Relaxed structures: CuBS2

In CuBS2, one B atom in 10 was replaced by Al, Zn or Ga. All runs used one cell of 40 atoms, in which the atoms and the lattice relaxed.

Al substituting for B in CuBS2 (I-42d), 1 in 10, relaxed in r2SCAN:
{"group": "I-4", "cell": {"a": 11.211, "c": 9.209}, "sites": [["Al", "2a", 0, 0, 0], ["B", "2d", 0, 0.5, 0.75], ["B", "8g", 0.1019, 0.6986, 0.4987], ["B", "8g", 0.106, 0.2056, 0.2594], ["Cu", "2b", 0, 0, 0.5], ["Cu", "2c", 0, 0.5, 0.25], ["Cu", "8g", 0.096, 0.6954, 0.9973], ["Cu", "8g", 0.1027, 0.2001, 0.7433], ["S", "8g", 0.0258, 0.3618, 0.6241], ["S", "8g", 0.0372, 0.8266, 0.3782], ["S", "8g", 0.0683, 0.8573, 0.8552], ["S", "8g", 0.0715, 0.3396, 0.1277], ["S", "8g", 0.2357, 0.7568, 0.6179]]}

Al substituting for B in CuBS2 (I-42d), 1 in 10, relaxed in PBEsol:
{"group": "I-4", "cell": {"a": 11.102, "c": 9.192}, "sites": [["Al", "2d", 0, 0.5, 0.75], ["B", "2b", 0, 0, 0.5], ["B", "8g", 0.1021, 0.1986, 0.2489], ["B", "8g", 0.1059, 0.7061, 0.0098], ["Cu", "2a", 0, 0, 0], ["Cu", "2c", 0, 0.5, 0.25], ["Cu", "8g", 0.096, 0.1956, 0.7471], ["Cu", "8g", 0.1027, 0.6999, 0.4927], ["S", "8g", 0.0264, 0.8615, 0.374], ["S", "8g", 0.0375, 0.3273, 0.1284], ["S", "8g", 0.0682, 0.356, 0.6042], ["S", "8g", 0.0707, 0.8399, 0.8777], ["S", "8g", 0.2366, 0.2561, 0.368]]}

Al substituting for B in CuBS2 (I-42d), 1 in 10, relaxed in r2SCAN+D3(BJ):
{"group": "I-4", "cell": {"a": 11.154, "c": 9.164}, "sites": [["Al", "2c", 0, 0.5, 0.25], ["B", "2a", 0, 0, 0], ["B", "8g", 0.102, 0.8014, 0.7488], ["B", "8g", 0.106, 0.2942, 0.5096], ["Cu", "2b", 0, 0, 0.5], ["Cu", "2d", 0, 0.5, 0.75], ["Cu", "8g", 0.0959, 0.8045, 0.2473], ["Cu", "8g", 0.1028, 0.2999, 0.9931], ["S", "8g", 0.0259, 0.1383, 0.8741], ["S", "8g", 0.0373, 0.6732, 0.6282], ["S", "8g", 0.0682, 0.6428, 0.1051], ["S", "8g", 0.0713, 0.1603, 0.3778], ["S", "8g", 0.2359, 0.7434, 0.8678]]}

Zn substituting for B in CuBS2 (I-42d), 1 in 10, relaxed in r2SCAN:
{"group": "I-4", "cell": {"a": 11.204, "c": 9.232}, "sites": [["B", "2a", 0, 0, 0], ["B", "8g", 0.1027, 0.8023, 0.7483], ["B", "8g", 0.1075, 0.2954, 0.5096], ["Cu", "2b", 0, 0, 0.5], ["Cu", "2d", 0, 0.5, 0.75], ["Cu", "8g", 0.0962, 0.8023, 0.2445], ["Cu", "8g", 0.1019, 0.2992, 0.9911], ["S", "8g", 0.0259, 0.1374, 0.8729], ["S", "8g", 0.0371, 0.6739, 0.629], ["S", "8g", 0.0682, 0.6439, 0.1012], ["S", "8g", 0.0706, 0.161, 0.3778], ["S", "8g", 0.2371, 0.7447, 0.8672], ["Zn", "2c", 0, 0.5, 0.25]]}

Zn substituting for B in CuBS2 (I-42d), 1 in 10, relaxed in PBEsol:
{"group": "I-4", "cell": {"a": 11.097, "c": 9.203}, "sites": [["B", "2b", 0, 0, 0.5], ["B", "8g", 0.1029, 0.1978, 0.2485], ["B", "8g", 0.1071, 0.705, 0.0097], ["Cu", "2a", 0, 0, 0], ["Cu", "2c", 0, 0.5, 0.25], ["Cu", "8g", 0.0963, 0.1976, 0.7445], ["Cu", "8g", 0.1022, 0.7008, 0.4904], ["S", "8g", 0.0264, 0.8623, 0.3727], ["S", "8g", 0.0374, 0.3268, 0.129], ["S", "8g", 0.0676, 0.3554, 0.601], ["S", "8g", 0.0698, 0.8392, 0.8776], ["S", "8g", 0.2378, 0.2548, 0.3676], ["Zn", "2d", 0, 0.5, 0.75]]}

Zn substituting for B in CuBS2 (I-42d), 1 in 10, relaxed in r2SCAN+D3(BJ):
{"group": "I-4", "cell": {"a": 11.149, "c": 9.183}, "sites": [["B", "2a", 0, 0, 0], ["B", "8g", 0.1028, 0.8023, 0.7484], ["B", "8g", 0.1074, 0.2953, 0.5097], ["Cu", "2b", 0, 0, 0.5], ["Cu", "2d", 0, 0.5, 0.75], ["Cu", "8g", 0.096, 0.8023, 0.2446], ["Cu", "8g", 0.1021, 0.2992, 0.9909], ["S", "8g", 0.026, 0.1375, 0.8729], ["S", "8g", 0.0371, 0.6737, 0.629], ["S", "8g", 0.068, 0.644, 0.1011], ["S", "8g", 0.0705, 0.1609, 0.3778], ["S", "8g", 0.2373, 0.7448, 0.8672], ["Zn", "2c", 0, 0.5, 0.25]]}

Ga substituting for B in CuBS2 (I-42d), 1 in 10, relaxed in r2SCAN:
{"group": "I-4", "cell": {"a": 11.216, "c": 9.211}, "sites": [["B", "2a", 0, 0, 0], ["B", "8g", 0.1021, 0.8017, 0.7487], ["B", "8g", 0.1058, 0.2946, 0.5092], ["Cu", "2b", 0, 0, 0.5], ["Cu", "2d", 0, 0.5, 0.75], ["Cu", "8g", 0.0966, 0.8045, 0.2471], ["Cu", "8g", 0.1034, 0.2993, 0.9917], ["Ga", "2c", 0, 0.5, 0.25], ["S", "8g", 0.0256, 0.1379, 0.8737], ["S", "8g", 0.0372, 0.6735, 0.6284], ["S", "8g", 0.0677, 0.6444, 0.1035], ["S", "8g", 0.0712, 0.1608, 0.3776], ["S", "8g", 0.2356, 0.7433, 0.8682]]}

Ga substituting for B in CuBS2 (I-42d), 1 in 10, relaxed in PBEsol:
{"group": "I-4", "cell": {"a": 11.108, "c": 9.191}, "sites": [["B", "2d", 0, 0.5, 0.75], ["B", "8g", 0.1023, 0.6983, 0.4989], ["B", "8g", 0.1056, 0.2058, 0.2595], ["Cu", "2b", 0, 0, 0.5], ["Cu", "2c", 0, 0.5, 0.25], ["Cu", "8g", 0.0967, 0.6955, 0.997], ["Cu", "8g", 0.1035, 0.2006, 0.741], ["Ga", "2a", 0, 0, 0], ["S", "8g", 0.026, 0.3618, 0.6236], ["S", "8g", 0.0375, 0.8272, 0.3786], ["S", "8g", 0.0675, 0.8543, 0.8527], ["S", "8g", 0.0705, 0.3395, 0.1276], ["S", "8g", 0.2365, 0.7561, 0.6184]]}

Ga substituting for B in CuBS2 (I-42d), 1 in 10, relaxed in r2SCAN+D3(BJ):
{"group": "I-4", "cell": {"a": 11.16, "c": 9.166}, "sites": [["B", "2b", 0, 0, 0.5], ["B", "8g", 0.1022, 0.1983, 0.2487], ["B", "8g", 0.1058, 0.7055, 0.0094], ["Cu", "2a", 0, 0, 0], ["Cu", "2c", 0, 0.5, 0.25], ["Cu", "8g", 0.0965, 0.1955, 0.7472], ["Cu", "8g", 0.1035, 0.7006, 0.4915], ["Ga", "2d", 0, 0.5, 0.75], ["S", "8g", 0.0257, 0.862, 0.3737], ["S", "8g", 0.0373, 0.3267, 0.1284], ["S", "8g", 0.0676, 0.3554, 0.6034], ["S", "8g", 0.0711, 0.8393, 0.8777], ["S", "8g", 0.2359, 0.2565, 0.3681]]}
